Crystal record: U3ReO12 (Im-3m)

U3ReO12 was built from UO3 (Pm-3m) by replacing 25% of the U by Re in an ordered pattern.

Our DFT code relaxed the cell in PBEsol, with our DFT code's soft PAW datasets, plane waves to 420 eV, Gaussian smearing of 0.1 eV. A copy was also relaxed with the machine-learned potential MACE-MPA-0.

Computing times, on virtual CPUs of a shared AMD EPYC server
Method | k-points | One run
PBEsol (our DFT code) | 6×6×6 | 1.8 min on 1 CPU
r2SCAN (VASP) | 6×6×6 | not given
HSE06 (our DFT code) | 6×6×6 | 4.4 min on 16 CPUs
HISS (our DFT code) | 6×6×6 | 4.4 min on 16 CPUs
MACE-MPA-0 | n/a | under 1 s on 1 CPU
One run is the wall time to compute the 16-atom cell from scratch, at fixed geometry with those k-points, plus any analysis of its bands, orbitals and charges, which differs between methods.

A machine-learned potential finds that this structure, once disturbed, distorts and gains at least 14 meV per atom. PBEsol often misses the gap of magnetic compounds like this one. In compounds of U, Np and Pu the orbital moment opposes the spin and is usually the larger, so a spin moment doesn't compare with a measured moment. A false metallic state tends to favour parallel spins. Real UO2, for one, is an antiferromagnet, and NpO2 and PuO2 have no ordered moment. Spin-orbit coupling is left out of the properties listed below, though it is strong in a 5f shell. PBEsol: Without a Hubbard U, the 5f levels lie too near the Fermi level, and PBEsol's volumes for magnetic 5f compounds are typically 4 to 5% below the measured ones. The spins were started parallel, and another order may lie lower.

data_U3ReO12
_symmetry_space_group_name_H-M 'Im-3m'
_symmetry_Int_Tables_number 229
_cell_length_a 8.102
_cell_length_b 8.102
_cell_length_c 8.102
_cell_angle_alpha 90
_cell_angle_beta 90
_cell_angle_gamma 90
loop_
_atom_site_label
_atom_site_fract_x
_atom_site_fract_y
_atom_site_fract_z
O1 0 0 0.2339
O2 0 0.25 0.5
Re1 0 0 0
U1 0 0 0.5

Formation energy (eV/atom): PBEsol gives −2.632, MACE-MPA-0 gives −2.863
Spin moment per atom (μB): PBEsol gives 0.05
Volume per atom (Å³): PBEsol gives 16.62, MACE-MPA-0 gives 17.22
Bulk modulus (GPa): PBEsol gives 163

At 0 K, PBEsol finds it unstable, with imaginary vibration at the zone centre (down to 108i cm⁻¹).